Relaxed structures: Sr2CaMgCu4Sb4

Biaxial strain was applied to Sr2CaMgCu4Sb4 in the (001) plane. Positive strain is tensile. Indices refer to the conventional cell of the ordered crystal (C2/m). The atoms and the rest of the lattice relaxed, so that the only stress is the imposed one.

Sr2CaMgCu4Sb4 (C2/m), relaxed in PBEsol:
{"group": "C2/m", "cell": {"a": 17.788, "b": 4.416, "c": 7.701, "beta": 115.21}, "sites": [["Ca", "2a", 0, 0, 0], ["Cu", "4i", 0.0919, 0, 0.4325], ["Cu", "4i", 0.1073, 0.5, 0.9417], ["Mg", "2d", 0, 0.5, 0.5], ["Sb", "4i", 0.1165, 0.5, 0.2882], ["Sb", "4i", 0.1166, 0, 0.7833], ["Sr", "4i", 0.2493, 0.5, 0.7458]]}

Sr2CaMgCu4Sb4 (C2/m), -1% biaxial strain in the (001) plane, relaxed in r2SCAN:
{"group": "C2/m", "cell": {"a": 18.049, "b": 4.405, "c": 7.758, "beta": 114.52}, "sites": [["Ca", "2d", 0, 0.5, 0.5], ["Cu", "4i", 0.0959, 0.5, 0.9377], ["Cu", "4i", 0.1093, 0, 0.4452], ["Mg", "2a", 0, 0, 0], ["Sb", "4i", 0.1167, 0, 0.7893], ["Sb", "4i", 0.1168, 0.5, 0.2837], ["Sr", "4i", 0.2496, 0, 0.2463]]}

Sr2CaMgCu4Sb4 (C2/m), -1% biaxial strain in the (001) plane, relaxed in PBEsol:
{"group": "C2/m", "cell": {"a": 17.617, "b": 4.372, "c": 7.744, "beta": 115.18}, "sites": [["Ca", "2a", 0, 0, 0], ["Cu", "4i", 0.086, 0, 0.4291], ["Cu", "4i", 0.1093, 0.5, 0.9473], ["Mg", "2d", 0, 0.5, 0.5], ["Sb", "4i", 0.1155, 0, 0.7827], ["Sb", "4i", 0.117, 0.5, 0.2903], ["Sr", "4i", 0.2489, 0.5, 0.7443]]}

Sr2CaMgCu4Sb4 (C2/m), -0.5% biaxial strain in the (001) plane, relaxed in r2SCAN:
{"group": "C2/m", "cell": {"a": 18.141, "b": 4.427, "c": 7.742, "beta": 114.61}, "sites": [["Ca", "2d", 0, 0.5, 0.5], ["Cu", "4i", 0.0977, 0.5, 0.9381], ["Cu", "4i", 0.1086, 0, 0.4429], ["Mg", "2a", 0, 0, 0], ["Sb", "4i", 0.1166, 0, 0.7884], ["Sb", "4i", 0.117, 0.5, 0.2835], ["Sr", "4i", 0.2497, 0, 0.2469]]}

Sr2CaMgCu4Sb4 (C2/m), -0.5% biaxial strain in the (001) plane, relaxed in PBEsol:
{"group": "C2/m", "cell": {"a": 17.706, "b": 4.394, "c": 7.723, "beta": 115.2}, "sites": [["Ca", "2d", 0, 0.5, 0.5], ["Cu", "4i", 0.0891, 0.5, 0.931], ["Cu", "4i", 0.1082, 0, 0.4443], ["Mg", "2a", 0, 0, 0], ["Sb", "4i", 0.1162, 0.5, 0.2831], ["Sb", "4i", 0.1167, 0, 0.7892], ["Sr", "4i", 0.2491, 0, 0.2451]]}

Sr2CaMgCu4Sb4 (C2/m), +0.5% biaxial strain in the (001) plane, relaxed in r2SCAN:
{"group": "C2/m", "cell": {"a": 18.324, "b": 4.472, "c": 7.711, "beta": 114.85}, "sites": [["Ca", "2d", 0, 0.5, 0.5], ["Cu", "4i", 0.1011, 0.5, 0.9383], ["Cu", "4i", 0.1074, 0, 0.4381], ["Mg", "2a", 0, 0, 0], ["Sb", "4i", 0.1166, 0, 0.7864], ["Sb", "4i", 0.1171, 0.5, 0.2825], ["Sr", "4i", 0.2499, 0, 0.2478]]}

Sr2CaMgCu4Sb4 (C2/m), +0.5% biaxial strain in the (001) plane, relaxed in PBEsol:
{"group": "C2/m", "cell": {"a": 17.884, "b": 4.438, "c": 7.679, "beta": 115.23}, "sites": [["Ca", "2d", 0, 0.5, 0.5], ["Cu", "4i", 0.0949, 0.5, 0.9339], ["Cu", "4i", 0.1064, 0, 0.4386], ["Mg", "2a", 0, 0, 0], ["Sb", "4i", 0.1163, 0, 0.787], ["Sb", "4i", 0.1171, 0.5, 0.2833], ["Sr", "4i", 0.2495, 0, 0.2465]]}

Sr2CaMgCu4Sb4 (C2/m), +1% biaxial strain in the (001) plane, relaxed in r2SCAN:
{"group": "C2/m", "cell": {"a": 18.347, "b": 4.494, "c": 7.696, "beta": 114.52}, "sites": [["Ca", "2d", 0, 0.5, 0.5], ["Cu", "4i", 0.1026, 0.5, 0.267], ["Cu", "4i", 0.1068, 0, 0.7779], ["Mg", "2a", 0, 0, 0], ["Sb", "4i", 0.1166, 0, 0.4476], ["Sb", "4i", 0.1171, 0.5, 0.9522], ["Sr", "4i", 0.2499, 0, 0.2516]]}

Sr2CaMgCu4Sb4 (C2/m), +1% biaxial strain in the (001) plane, relaxed in PBEsol:
{"group": "C2/m", "cell": {"a": 17.96, "b": 4.46, "c": 7.659, "beta": 115.19}, "sites": [["Ca", "2d", 0, 0.5, 0.5], ["Cu", "4i", 0.0974, 0.5, 0.2601], ["Cu", "4i", 0.1056, 0, 0.7753], ["Mg", "2a", 0, 0, 0], ["Sb", "4i", 0.1162, 0, 0.4465], ["Sb", "4i", 0.1173, 0.5, 0.9515], ["Sr", "4i", 0.2496, 0, 0.2523]]}

Sr2CaMgCu4Sb4 (C2/m), +1% biaxial strain in the (001) plane, other dimensions held, relaxed in r2SCAN:
{"group": "C2/m", "cell": {"a": 18.39, "b": 4.494, "c": 7.741, "beta": 114.79}, "sites": [["Ca", "2d", 0, 0.5, 0.5], ["Cu", "4i", 0.1018, 0.5, 0.265], ["Cu", "4i", 0.1073, 0, 0.7772], ["Mg", "2a", 0, 0, 0], ["Sb", "4i", 0.1166, 0, 0.447], ["Sb", "4i", 0.117, 0.5, 0.9517], ["Sr", "4i", 0.2499, 0, 0.2518]]}

Sr2CaMgCu4Sb4 (C2/m), +1% biaxial strain in the (001) plane, other dimensions held, relaxed in PBEsol:
{"group": "C2/m", "cell": {"a": 17.972, "b": 4.46, "c": 7.714, "beta": 115.41}, "sites": [["Ca", "2d", 0, 0.5, 0.5], ["Cu", "4i", 0.096, 0.5, 0.2574], ["Cu", "4i", 0.106, 0, 0.7744], ["Mg", "2a", 0, 0, 0], ["Sb", "4i", 0.1163, 0, 0.446], ["Sb", "4i", 0.1169, 0.5, 0.9507], ["Sr", "4i", 0.2495, 0, 0.2522]]}
